VSnHfSe6 (P3m1)

This crystal was modelled from VSnPtSe6 (P3m1; itself made from SnSe2 by substitution) by replacing Pt by Hf.

Method
We optimised the atoms and lattice with plane-wave rev-vdW-DF2 in VASP, keeping the symmetry.

Computing times, on virtual CPUs of a shared server
Method | k-points | One run
rev-vdW-DF2 (VASP) | 9×9×2 | not given
r2SCAN (GPAW) | 9×9×2 | 5.9 min on 8 CPUs
One run is the wall time to compute the 9-atom cell from scratch, at fixed geometry with those k-points, plus any analysis of its bands, orbitals and charges, which differs between methods.

A machine-learned potential finds that this structure, once disturbed, distorts and gains at least 13 meV per atom. The density of states is a broadened average over interpolated bands, and can be 20% or more from the value at the Fermi level itself. The spins were started parallel, and another order may lie lower.

Structure
Trigonal, P3m1 (No. 156), with a = 3.695 Å, c = 18.058 Å
V 1a (0, 0, 0.6668)
Se 1c (2/3, 1/3, 0.2482), 1b (1/3, 2/3, 0.0819), 1c (2/3, 1/3, 0.5884), 1b (1/3, 2/3, 0.4315), 1c (2/3, 1/3, 0.9047), 1b (1/3, 2/3, 0.7452)
Sn 1a (0, 0, 0.3398)
Hf 1a (0, 0, 0.9933)

Properties
Property | rev-vdW-DF2
Formation energy (eV/atom) | −0.742
Spin moment per atom (μB) | 0.12
Volume per atom (Å³) | 23.72
Density of states at E_F (states/eV per atom) | 0.35

It has no band gap in rev-vdW-DF2, and the states at the Fermi level are mainly V d and Se p.